Relaxed structures: PbZrS3

In PbZrS3, every S atom was replaced by O, Se or Te. Each began in the structure of PbZrS3, and the atoms and the lattice relaxed within its symmetry.

PbZrSe3 (P4mm), held on the lattice of PbZrS3, relaxed in PBE (VASP):
{"group": "P4mm", "cell": {"a": 4.898, "c": 5.663}, "sites": [["Pb", "1a", 0, 0, 0.1476], ["Se", "1b", 0.5, 0.5, 0.035], ["Se", "2c", 0, 0.5, 0.4501], ["Zr", "1b", 0.5, 0.5, 0.6074]]}
